Relaxed structures: BaSrZrNbO6

One point defect at a time was put into BaSrZrNbO6: Zr-on-Sr antisite; Ba vacancy; Sr-on-Ba antisite. The perfect cell has 40 atoms. Its lattice was held, and the atoms relaxed.

A neutral Zr-on-Sr antisite in BaSrZrNbO6 (F-43m), 40-atom cell, relaxed in PBEsol (Quantum ESPRESSO):
{"group": "P-43m", "cell": {"a": 8.206}, "sites": [["Ba", "1a", 0, 0, 0], ["Ba", "3c", 0, 0.5, 0.5], ["Nb", "4e", 0.2513, 0.2513, 0.7487], ["O", "12i", 0.004, 0.2514, 0.7486], ["O", "12i", 0.2551, 0.2551, 0.5049], ["Sr", "3d", 0, 0, 0.5], ["Zr", "1b", 0.5, 0.5, 0.5], ["Zr", "4e", 0.251, 0.251, 0.251]]}

A neutral Ba vacancy in BaSrZrNbO6 (F-43m), 40-atom cell, relaxed in PBEsol (Quantum ESPRESSO):
{"group": "P-43m", "cell": {"a": 8.206}, "sites": [["Ba", "3c", 0, 0.5, 0.5], ["Nb", "4e", 0.248, 0.248, 0.752], ["O", "12i", 0.0065, 0.2563, 0.7437], ["O", "12i", 0.2508, 0.2508, 0.5043], ["Sr", "1b", 0.5, 0.5, 0.5], ["Sr", "3d", 0, 0, 0.5], ["Zr", "4e", 0.2467, 0.2467, 0.2467]]}

A neutral Sr-on-Ba antisite in BaSrZrNbO6 (F-43m), 40-atom cell, relaxed in PBEsol (Quantum ESPRESSO):
{"group": "P-43m", "cell": {"a": 8.206}, "sites": [["Ba", "3c", 0, 0.5, 0.5], ["Nb", "4e", 0.2491, 0.2491, 0.7509], ["O", "12i", 0.0044, 0.2475, 0.7525], ["O", "12i", 0.2491, 0.2491, 0.5047], ["Sr", "1a", 0, 0, 0], ["Sr", "1b", 0.5, 0.5, 0.5], ["Sr", "3d", 0, 0, 0.5], ["Zr", "4e", 0.2493, 0.2493, 0.2493]]}
